Relaxed structures: Y8BiTe4Se3

In Y8BiTe4Se3, one Se atom in 6 was replaced by P, S or Br. All runs used one cell of 32 atoms, in which the atoms and the lattice relaxed.

P substituting for Se in Y8BiTe4Se3 (R-3m), 1 in 6, relaxed in r2SCAN:
{"group": "C2/m", "cell": {"a": 14.7, "b": 8.528, "c": 14.928, "beta": 109.33}, "sites": [["Bi", "2a", 0, 0, 0], ["Bi", "2d", 0, 0.5, 0.5], ["P", "2c", 0, 0, 0.5], ["Se", "2b", 0, 0.5, 0], ["Se", "4e", 0.25, 0.25, 0], ["Se", "4f", 0.25, 0.25, 0.5], ["Te", "4i", 0.249, 0.5, 0.7472], ["Te", "4i", 0.2493, 0.5, 0.2503], ["Te", "8j", 0.0002, 0.2517, 0.2482], ["Y", "4i", 0.1211, 0, 0.3936], ["Y", "4i", 0.1323, 0.5, 0.8918], ["Y", "4i", 0.136, 0.5, 0.3871], ["Y", "4i", 0.1372, 0, 0.8863], ["Y", "8j", 0.1173, 0.2268, 0.6099], ["Y", "8j", 0.1265, 0.2603, 0.1133]]}

P substituting for Se in Y8BiTe4Se3 (R-3m), 1 in 6, relaxed in PBEsol:
{"group": "C2/m", "cell": {"a": 14.49, "b": 8.409, "c": 14.734, "beta": 109.32}, "sites": [["Bi", "2a", 0, 0, 0], ["Bi", "2d", 0, 0.5, 0.5], ["P", "2c", 0, 0, 0.5], ["Se", "2b", 0, 0.5, 0], ["Se", "4e", 0.25, 0.25, 0], ["Se", "4f", 0.25, 0.25, 0.5], ["Te", "4i", 0.2488, 0.5, 0.7468], ["Te", "4i", 0.2494, 0.5, 0.2503], ["Te", "8j", 0.0002, 0.2515, 0.2486], ["Y", "4i", 0.1225, 0, 0.3929], ["Y", "4i", 0.1319, 0.5, 0.891], ["Y", "4i", 0.1364, 0.5, 0.3866], ["Y", "4i", 0.1371, 0, 0.8857], ["Y", "8j", 0.1187, 0.228, 0.6108], ["Y", "8j", 0.1267, 0.2607, 0.1139]]}

S substituting for Se in Y8BiTe4Se3 (R-3m), 1 in 6, relaxed in r2SCAN:
{"group": "C2/m", "cell": {"a": 14.693, "b": 8.506, "c": 14.911, "beta": 109.25}, "sites": [["Bi", "2a", 0, 0, 0], ["Bi", "2d", 0, 0.5, 0.5], ["S", "2c", 0, 0, 0.5], ["Se", "2b", 0, 0.5, 0], ["Se", "4e", 0.25, 0.25, 0], ["Se", "4f", 0.25, 0.25, 0.5], ["Te", "4i", 0.2482, 0.5, 0.7451], ["Te", "4i", 0.2495, 0.5, 0.2505], ["Te", "8j", 0.0002, 0.2511, 0.2488], ["Y", "4i", 0.1195, 0, 0.3949], ["Y", "4i", 0.1329, 0.5, 0.8917], ["Y", "4i", 0.1363, 0.5, 0.3875], ["Y", "4i", 0.1375, 0, 0.887], ["Y", "8j", 0.1157, 0.2234, 0.6083], ["Y", "8j", 0.1269, 0.2593, 0.1132]]}

S substituting for Se in Y8BiTe4Se3 (R-3m), 1 in 6, relaxed in PBEsol:
{"group": "C2/m", "cell": {"a": 14.487, "b": 8.389, "c": 14.713, "beta": 109.25}, "sites": [["Bi", "2a", 0, 0, 0], ["Bi", "2d", 0, 0.5, 0.5], ["S", "2c", 0, 0, 0.5], ["Se", "2b", 0, 0.5, 0], ["Se", "4e", 0.25, 0.25, 0], ["Se", "4f", 0.25, 0.25, 0.5], ["Te", "4i", 0.2479, 0.5, 0.7442], ["Te", "4i", 0.2496, 0.5, 0.2505], ["Te", "8j", 0.0002, 0.251, 0.249], ["Y", "4i", 0.1206, 0, 0.3942], ["Y", "4i", 0.1325, 0.5, 0.8908], ["Y", "4i", 0.1365, 0.5, 0.3869], ["Y", "4i", 0.1374, 0, 0.8861], ["Y", "8j", 0.1168, 0.2243, 0.6092], ["Y", "8j", 0.1272, 0.2597, 0.1139]]}

Br substituting for Se in Y8BiTe4Se3 (R-3m), 1 in 6, relaxed in r2SCAN:
{"group": "C2/m", "cell": {"a": 14.867, "b": 8.522, "c": 14.882, "beta": 109.26}, "sites": [["Bi", "2a", 0, 0, 0], ["Bi", "2d", 0, 0.5, 0.5], ["Br", "2c", 0, 0, 0.5], ["Se", "2b", 0, 0.5, 0], ["Se", "4e", 0.25, 0.25, 0], ["Se", "4f", 0.25, 0.25, 0.5], ["Te", "4i", 0.2458, 0, 0.239], ["Te", "4i", 0.2483, 0, 0.7492], ["Te", "8j", 0.0006, 0.2476, 0.7464], ["Y", "4i", 0.1244, 0.5, 0.8926], ["Y", "4i", 0.1372, 0, 0.8881], ["Y", "4i", 0.1396, 0.5, 0.3889], ["Y", "4i", 0.1442, 0, 0.3876], ["Y", "8j", 0.1206, 0.2695, 0.1121], ["Y", "8j", 0.1383, 0.2582, 0.6189]]}

Br substituting for Se in Y8BiTe4Se3 (R-3m), 1 in 6, relaxed in PBEsol:
{"group": "C2/m", "cell": {"a": 14.674, "b": 8.392, "c": 14.672, "beta": 109.19}, "sites": [["Bi", "2a", 0, 0, 0], ["Bi", "2d", 0, 0.5, 0.5], ["Br", "2c", 0, 0, 0.5], ["Se", "2b", 0, 0.5, 0], ["Se", "4e", 0.25, 0.25, 0], ["Se", "4f", 0.25, 0.25, 0.5], ["Te", "4i", 0.2464, 0, 0.2408], ["Te", "4i", 0.2486, 0, 0.7498], ["Te", "8j", 0.0005, 0.2474, 0.7467], ["Y", "4i", 0.1254, 0.5, 0.8915], ["Y", "4i", 0.1374, 0, 0.8877], ["Y", "4i", 0.1389, 0.5, 0.3872], ["Y", "4i", 0.142, 0, 0.3879], ["Y", "8j", 0.1219, 0.2681, 0.1131], ["Y", "8j", 0.1366, 0.2542, 0.6186]]}
